Computed properties of Ca3CdO4 (Pm-3m)

Ca3CdO4 was built from CdO (Fm-3m) by replacing 75% of the Cd by Ca in an ordered pattern.

Method
The geometry is from PBEsol (VASP, 520 eV cutoff) under symmetry constraints. Single-point runs followed with LAK (VASP). Values from the machine-learned potential PET-OMAD-S follow a separate relaxation.

Computing times, on virtual CPUs of a shared server
Method | k-points | One run
PBEsol (VASP) | 8×8×8 | 84 s on 1 CPU
LAK (VASP) | 8×8×8 | 3.3 min on 1 CPU
PET-OMAD-S | n/a | 1 s on 1 CPU
One run is the wall time to compute the 8-atom cell from scratch, at fixed geometry with those k-points, plus any analysis of its bands, orbitals and charges, which differs between methods.

The thermal expansion is from quasi-harmonic theory to first order, for the perfect crystal. Against 85 measured crystals, PBEsol's mean coefficient was typically 8% off in insulators and 12% in metals, mostly too low, and one time in ten a quarter off or more. The phonons were computed in supercells, with k-meshes of their own. The learned potential's expansion is only a rough guide: typically 10% off PBEsol's, and at times a third or more.

Structure
The crystal is cubic (Pm-3m). Its primitive cell in POSCAR format:
Ca3CdO4
1.0
4.7549 0 0
0 -4.7549 0
0 0 -4.7549
O Ca Cd
4 3 1
Direct
0.5 0.5 0.5
0.5 0 0
0 0.5 0
0 0 0.5
0 0 0
0 0.5 0.5
0.5 0 0.5
0.5 0.5 0

Stability
At 0 K, PBEsol finds no imaginary vibration at the zone centre. Its PBEsol energy of mixing from CdO and CaO in the Fm-3m structure is −13 meV/atom.

Properties
Method | Band gap (eV) | Formation energy (eV/atom) | Volume per atom (Å³) | Mean linear thermal expansion coefficient at 300 K (10⁻⁶/K)
PBEsol | 1.16 | −2.585 | 13.44 | 12.3
PET-OMAD-S | n/a | n/a | 13.36 | 12.7
LAK | 2.17 | n/a | n/a | n/a

In PBEsol the gap is indirect; the valence edge is mainly O p and Cd d; the conduction edge is mainly Cd s and O s.